Crystal record: TaNbO4F2 (Pmmm)

TaNbO4F2 was derived from TaO2F (P4/mmm) by making a 3 + 3 superlattice of Ta and Nb (110) planes.

PBEsol: plane-wave DFT (VASP), gave the structure
B3LYP: hybrid DFT (VASP), at the PBEsol geometry
SevenNet-l3i5: machine-learned potential, relaxed for itself

Computing times, on virtual CPUs of a shared server
Method | k-points | One run
PBEsol (VASP) | 5×4×1 | 5 min on 2 CPUs
B3LYP (VASP) | 3×2×1 | 5.7 min on 8 CPUs
SevenNet-l3i5 | n/a | 3.8 s on 1 CPU
One run is the wall time to compute the 24-atom cell from scratch, at fixed geometry with those k-points, plus any analysis of its bands, orbitals and charges, which differs between methods.

A machine-learned potential finds that this structure, once disturbed, distorts and gains at least 10 meV per atom.

Property | PBEsol | B3LYP | SevenNet-l3i5
Band gap (eV) | 1.15 | 2.91 | n/a
Formation energy (eV/atom) | −2.859 | n/a | −2.765
Volume per atom (Å³) | 15.12 | n/a | 15.72
Harmonic-mean electron mass (m_e) | 0.566 | n/a | n/a

In PBEsol the gap is nearly direct in this ordered cell; the valence edge is mainly O p; the conduction edge is mainly Nb d and Ta d.

At 0 K, SevenNet-l3i5 finds it unstable, with imaginary vibration at the zone centre (down to 212i cm⁻¹).

Orthorhombic, Pmmm (No. 47), with a = 4.068 Å, b = 5.452 Å, c = 16.366 Å
O 4u (0, 0.250, 0.0831), 4u (0, 0.249, 0.2493), 4u (0, 0.250, 0.4164)
F 2s (1/2, 0, 0.1661), 1d (1/2, 0, 1/2), 1f (1/2, 1/2, 0), 2t (1/2, 1/2, 0.3327)
Nb 2q (0, 0, 0.1662), 1e (0, 1/2, 0)
Ta 1c (0, 0, 1/2), 2r (0, 1/2, 0.3328)

Ta has 2 F at 2.03 and 4 O at 1.93 Å; Nb has 2 F at 2.03 and 4 O at 1.92 to 1.93 Å.